Relaxed structures: TaRh2

In TaRh2, every Rh atom was replaced by Co, Cu or Ir. Each began in the structure of TaRh2, and the atoms and the lattice relaxed within its symmetry.

TaCo2 (Cmcm), relaxed in r2SCAN (VASP):
{"group": "Cmcm", "cell": {"a": 3.562, "b": 11.413, "c": 3.696}, "sites": [["Co", "4c", 0, 0.2493, 0.25], ["Co", "4c", 0, 0.4154, 0.75], ["Ta", "4c", 0, 0.0991, 0.75]]}

TaCo2 (Cmcm), relaxed in PBEsol (VASP):
{"group": "Cmcm", "cell": {"a": 3.556, "b": 11.364, "c": 3.665}, "sites": [["Co", "4c", 0, 0.2483, 0.25], ["Co", "4c", 0, 0.4148, 0.75], ["Ta", "4c", 0, 0.0986, 0.75]]}

TaCu2 (Cmcm), relaxed in PBEsol (VASP):
{"group": "Cmcm", "cell": {"a": 3.855, "b": 11.311, "c": 3.743}, "sites": [["Cu", "4c", 0, 0.2509, 0.75], ["Cu", "4c", 0, 0.4113, 0.25], ["Ta", "4c", 0, 0.0886, 0.25]]}

TaIr2 (Cmcm), relaxed in PBEsol (VASP):
{"group": "Cmcm", "cell": {"a": 3.864, "b": 11.999, "c": 3.913}, "sites": [["Ir", "4c", 0, 0.25, 0.25], ["Ir", "4c", 0, 0.4179, 0.75], ["Ta", "4c", 0, 0.0939, 0.75]]}

TaCo2 (Cmcm), held on the lattice of TaRh2, spin-polarized, relaxed in r2SCAN (VASP):
{"group": "Cmcm", "cell": {"a": 3.808, "b": 12.049, "c": 3.937}, "sites": [["Co", "4c", 0, 0.2433, 0.25], ["Co", "4c", 0, 0.4087, 0.75], ["Ta", "4c", 0, 0.1011, 0.75]]}

TaCo2 (Cmcm), held on the lattice of TaRh2, spin-polarized, relaxed in PBEsol (VASP):
{"group": "Cmcm", "cell": {"a": 3.804, "b": 11.95, "c": 3.898}, "sites": [["Co", "4c", 0, 0.2486, 0.25], ["Co", "4c", 0, 0.4146, 0.75], ["Ta", "4c", 0, 0.1029, 0.75]]}
